Relaxed structures: ZrSnPtSe6

Biaxial strain was applied to ZrSnPtSe6 in the (0001) plane. Positive strain is tensile. The atoms and the rest of the lattice relaxed, so that the only stress is the imposed one.

ZrSnPtSe6 (P3m1), relaxed in HSE06+D3 (VASP):
{"group": "P3m1", "cell": {"a": 3.757, "c": 18.025}, "sites": [["Pt", "1a", 0, 0, 0.6669], ["Se", "1b", "1/3", "2/3", 0.0776], ["Se", "1b", "1/3", "2/3", 0.4306], ["Se", "1b", "1/3", "2/3", 0.7368], ["Se", "1c", "2/3", "1/3", 0.2551], ["Se", "1c", "2/3", "1/3", 0.5971], ["Se", "1c", "2/3", "1/3", 0.9029], ["Sn", "1a", 0, 0, 0.3428], ["Zr", "1a", 0, 0, 0.9902]]}

ZrSnPtSe6 (P3m1), relaxed in rVV10 (our DFT code):
{"group": "P3m1", "cell": {"a": 3.851, "c": 17.486}, "sites": [["Pt", "1a", 0, 0, 0.6653], ["Se", "1b", "1/3", "2/3", 0.0817], ["Se", "1b", "1/3", "2/3", 0.4376], ["Se", "1b", "1/3", "2/3", 0.7397], ["Se", "1c", "2/3", "1/3", 0.2502], ["Se", "1c", "2/3", "1/3", 0.591], ["Se", "1c", "2/3", "1/3", 0.8999], ["Sn", "1a", 0, 0, 0.3435], ["Zr", "1a", 0, 0, 0.9911]]}

ZrSnPtSe6 (P3m1), relaxed in LDA (VASP):
{"group": "P3m1", "cell": {"a": 3.747, "c": 16.684}, "sites": [["Pt", "1a", 0, 0, 0.6651], ["Se", "1b", "1/3", "2/3", 0.0836], ["Se", "1b", "1/3", "2/3", 0.4418], ["Se", "1b", "1/3", "2/3", 0.7405], ["Se", "1c", "2/3", "1/3", 0.2493], ["Se", "1c", "2/3", "1/3", 0.5898], ["Se", "1c", "2/3", "1/3", 0.8951], ["Sn", "1a", 0, 0, 0.3449], ["Zr", "1a", 0, 0, 0.9899]]}

ZrSnPtSe6 (P3m1), +1% biaxial strain in the (0001) plane, relaxed in HSE06+D3 (VASP):
{"group": "P3m1", "cell": {"a": 3.794, "c": 17.822}, "sites": [["Pt", "1a", 0, 0, 0.6661], ["Se", "1b", "1/3", "2/3", 0.0773], ["Se", "1b", "1/3", "2/3", 0.432], ["Se", "1b", "1/3", "2/3", 0.7356], ["Se", "1c", "2/3", "1/3", 0.256], ["Se", "1c", "2/3", "1/3", 0.5966], ["Se", "1c", "2/3", "1/3", 0.9025], ["Sn", "1a", 0, 0, 0.3439], ["Zr", "1a", 0, 0, 0.9899]]}

ZrSnPtSe6 (P3m1), +1% biaxial strain in the (0001) plane, relaxed in rVV10 (our DFT code):
{"group": "P3m1", "cell": {"a": 3.889, "c": 17.301}, "sites": [["Pt", "1a", 0, 0, 0.6646], ["Se", "1b", "1/3", "2/3", 0.0813], ["Se", "1b", "1/3", "2/3", 0.439], ["Se", "1b", "1/3", "2/3", 0.7387], ["Se", "1c", "2/3", "1/3", 0.2509], ["Se", "1c", "2/3", "1/3", 0.5906], ["Se", "1c", "2/3", "1/3", 0.8996], ["Sn", "1a", 0, 0, 0.3445], ["Zr", "1a", 0, 0, 0.9908]]}

ZrSnPtSe6 (P3m1), +1% biaxial strain in the (0001) plane, relaxed in r2SCAN+D3(BJ) (our DFT code):
{"group": "P3m1", "cell": {"a": 3.808, "c": 17.602}, "sites": [["Pt", "1a", 0, 0, 0.6662], ["Se", "1b", "1/3", "2/3", 0.0794], ["Se", "1b", "1/3", "2/3", 0.4327], ["Se", "1b", "1/3", "2/3", 0.7375], ["Se", "1c", "2/3", "1/3", 0.2532], ["Se", "1c", "2/3", "1/3", 0.595], ["Se", "1c", "2/3", "1/3", 0.9023], ["Sn", "1a", 0, 0, 0.3428], ["Zr", "1a", 0, 0, 0.9909]]}

ZrSnPtSe6 (P3m1), +1% biaxial strain in the (0001) plane, relaxed in LDA (VASP):
{"group": "P3m1", "cell": {"a": 3.784, "c": 16.512}, "sites": [["Pt", "1a", 0, 0, 0.6639], ["Se", "1b", "1/3", "2/3", 0.0833], ["Se", "1b", "1/3", "2/3", 0.4435], ["Se", "1b", "1/3", "2/3", 0.7389], ["Se", "1c", "2/3", "1/3", 0.2506], ["Se", "1c", "2/3", "1/3", 0.589], ["Se", "1c", "2/3", "1/3", 0.8949], ["Sn", "1a", 0, 0, 0.3463], ["Zr", "1a", 0, 0, 0.9897]]}

ZrSnPtSe6 (P3m1), +2% biaxial strain in the (0001) plane, relaxed in HSE06+D3 (VASP):
{"group": "P3m1", "cell": {"a": 3.832, "c": 17.659}, "sites": [["Pt", "1a", 0, 0, 0.6652], ["Se", "1b", "1/3", "2/3", 0.0765], ["Se", "1b", "1/3", "2/3", 0.4337], ["Se", "1b", "1/3", "2/3", 0.7343], ["Se", "1c", "2/3", "1/3", 0.2575], ["Se", "1c", "2/3", "1/3", 0.5962], ["Se", "1c", "2/3", "1/3", 0.902], ["Sn", "1a", 0, 0, 0.3455], ["Zr", "1a", 0, 0, 0.9893]]}

ZrSnPtSe6 (P3m1), +2% biaxial strain in the (0001) plane, relaxed in rVV10 (our DFT code):
{"group": "P3m1", "cell": {"a": 3.928, "c": 17.118}, "sites": [["Pt", "1a", 0, 0, 0.6639], ["Se", "1b", "1/3", "2/3", 0.0809], ["Se", "1b", "1/3", "2/3", 0.4404], ["Se", "1b", "1/3", "2/3", 0.7376], ["Se", "1c", "2/3", "1/3", 0.2517], ["Se", "1c", "2/3", "1/3", 0.5902], ["Se", "1c", "2/3", "1/3", 0.8994], ["Sn", "1a", 0, 0, 0.3455], ["Zr", "1a", 0, 0, 0.9905]]}

ZrSnPtSe6 (P3m1), +2% biaxial strain in the (0001) plane, relaxed in r2SCAN+D3(BJ) (our DFT code):
{"group": "P3m1", "cell": {"a": 3.846, "c": 17.418}, "sites": [["Pt", "1a", 0, 0, 0.6653], ["Se", "1b", "1/3", "2/3", 0.079], ["Se", "1b", "1/3", "2/3", 0.4342], ["Se", "1b", "1/3", "2/3", 0.7363], ["Se", "1c", "2/3", "1/3", 0.2542], ["Se", "1c", "2/3", "1/3", 0.5945], ["Se", "1c", "2/3", "1/3", 0.902], ["Sn", "1a", 0, 0, 0.3441], ["Zr", "1a", 0, 0, 0.9905]]}

ZrSnPtSe6 (P3m1), +2% biaxial strain in the (0001) plane, relaxed in LDA (VASP):
{"group": "P3m1", "cell": {"a": 3.821, "c": 16.341}, "sites": [["Pt", "1a", 0, 0, 0.6629], ["Se", "1b", "1/3", "2/3", 0.0829], ["Se", "1b", "1/3", "2/3", 0.4449], ["Se", "1b", "1/3", "2/3", 0.7374], ["Se", "1c", "2/3", "1/3", 0.2516], ["Se", "1c", "2/3", "1/3", 0.5885], ["Se", "1c", "2/3", "1/3", 0.8948], ["Sn", "1a", 0, 0, 0.3475], ["Zr", "1a", 0, 0, 0.9895]]}

ZrSnPtSe6 (P3m1), +3% biaxial strain in the (0001) plane, relaxed in HSE06+D3 (VASP):
{"group": "P3m1", "cell": {"a": 3.869, "c": 17.474}, "sites": [["Pt", "1a", 0, 0, 0.6643], ["Se", "1b", "1/3", "2/3", 0.0761], ["Se", "1b", "1/3", "2/3", 0.4351], ["Se", "1b", "1/3", "2/3", 0.733], ["Se", "1c", "2/3", "1/3", 0.2585], ["Se", "1c", "2/3", "1/3", 0.5957], ["Se", "1c", "2/3", "1/3", 0.9017], ["Sn", "1a", 0, 0, 0.3467], ["Zr", "1a", 0, 0, 0.989]]}

ZrSnPtSe6 (P3m1), +3% biaxial strain in the (0001) plane, relaxed in rVV10 (our DFT code):
{"group": "P3m1", "cell": {"a": 3.966, "c": 16.937}, "sites": [["Pt", "1a", 0, 0, 0.6632], ["Se", "1b", "1/3", "2/3", 0.0805], ["Se", "1b", "1/3", "2/3", 0.4417], ["Se", "1b", "1/3", "2/3", 0.7365], ["Se", "1c", "2/3", "1/3", 0.2524], ["Se", "1c", "2/3", "1/3", 0.5898], ["Se", "1c", "2/3", "1/3", 0.8991], ["Sn", "1a", 0, 0, 0.3465], ["Zr", "1a", 0, 0, 0.9903]]}

ZrSnPtSe6 (P3m1), +3% biaxial strain in the (0001) plane, relaxed in r2SCAN+D3(BJ) (our DFT code):
{"group": "P3m1", "cell": {"a": 3.883, "c": 17.226}, "sites": [["Pt", "1a", 0, 0, 0.6644], ["Se", "1b", "1/3", "2/3", 0.0785], ["Se", "1b", "1/3", "2/3", 0.4358], ["Se", "1b", "1/3", "2/3", 0.7351], ["Se", "1c", "2/3", "1/3", 0.2551], ["Se", "1c", "2/3", "1/3", 0.5939], ["Se", "1c", "2/3", "1/3", 0.9016], ["Sn", "1a", 0, 0, 0.3453], ["Zr", "1a", 0, 0, 0.9902]]}

ZrSnPtSe6 (P3m1), +3% biaxial strain in the (0001) plane, relaxed in LDA (VASP):
{"group": "P3m1", "cell": {"a": 3.859, "c": 16.17}, "sites": [["Pt", "1a", 0, 0, 0.662], ["Se", "1b", "1/3", "2/3", 0.0825], ["Se", "1b", "1/3", "2/3", 0.4463], ["Se", "1b", "1/3", "2/3", 0.736], ["Se", "1c", "2/3", "1/3", 0.2526], ["Se", "1c", "2/3", "1/3", 0.5879], ["Se", "1c", "2/3", "1/3", 0.8946], ["Sn", "1a", 0, 0, 0.3487], ["Zr", "1a", 0, 0, 0.9893]]}

ZrSnPtSe6 (P3m1), +3% biaxial strain in the (0001) plane, other dimensions held, relaxed in HSE06+D3 (VASP):
{"group": "P3m1", "cell": {"a": 3.869, "c": 18.032}, "sites": [["Pt", "1a", 0, 0, 0.6648], ["Se", "1b", "1/3", "2/3", 0.0731], ["Se", "1b", "1/3", "2/3", 0.4325], ["Se", "1b", "1/3", "2/3", 0.7316], ["Se", "1c", "2/3", "1/3", 0.261], ["Se", "1c", "2/3", "1/3", 0.5981], ["Se", "1c", "2/3", "1/3", 0.9038], ["Sn", "1a", 0, 0, 0.3467], ["Zr", "1a", 0, 0, 0.9885]]}

ZrSnPtSe6 (P3m1), +3% biaxial strain in the (0001) plane, other dimensions held, relaxed in rVV10 (our DFT code):
{"group": "P3m1", "cell": {"a": 3.966, "c": 17.486}, "sites": [["Pt", "1a", 0, 0, 0.6631], ["Se", "1b", "1/3", "2/3", 0.0776], ["Se", "1b", "1/3", "2/3", 0.4397], ["Se", "1b", "1/3", "2/3", 0.7346], ["Se", "1c", "2/3", "1/3", 0.2553], ["Se", "1c", "2/3", "1/3", 0.5916], ["Se", "1c", "2/3", "1/3", 0.9013], ["Sn", "1a", 0, 0, 0.3471], ["Zr", "1a", 0, 0, 0.9898]]}

ZrSnPtSe6 (P3m1), +3% biaxial strain in the (0001) plane, other dimensions held, relaxed in r2SCAN+D3(BJ) (our DFT code):
{"group": "P3m1", "cell": {"a": 3.883, "c": 17.78}, "sites": [["Pt", "1a", 0, 0, 0.6653], ["Se", "1b", "1/3", "2/3", 0.0759], ["Se", "1b", "1/3", "2/3", 0.4325], ["Se", "1b", "1/3", "2/3", 0.7341], ["Se", "1c", "2/3", "1/3", 0.2569], ["Se", "1c", "2/3", "1/3", 0.5967], ["Se", "1c", "2/3", "1/3", 0.904], ["Sn", "1a", 0, 0, 0.3446], ["Zr", "1a", 0, 0, 0.99]]}

ZrSnPtSe6 (P3m1), +3% biaxial strain in the (0001) plane, other dimensions held, relaxed in LDA (VASP):
{"group": "P3m1", "cell": {"a": 3.859, "c": 16.682}, "sites": [["Pt", "1a", 0, 0, 0.6615], ["Se", "1b", "1/3", "2/3", 0.079], ["Se", "1b", "1/3", "2/3", 0.4451], ["Se", "1b", "1/3", "2/3", 0.7337], ["Se", "1c", "2/3", "1/3", 0.2565], ["Se", "1c", "2/3", "1/3", 0.5894], ["Se", "1c", "2/3", "1/3", 0.8964], ["Sn", "1a", 0, 0, 0.3501], ["Zr", "1a", 0, 0, 0.9883]]}
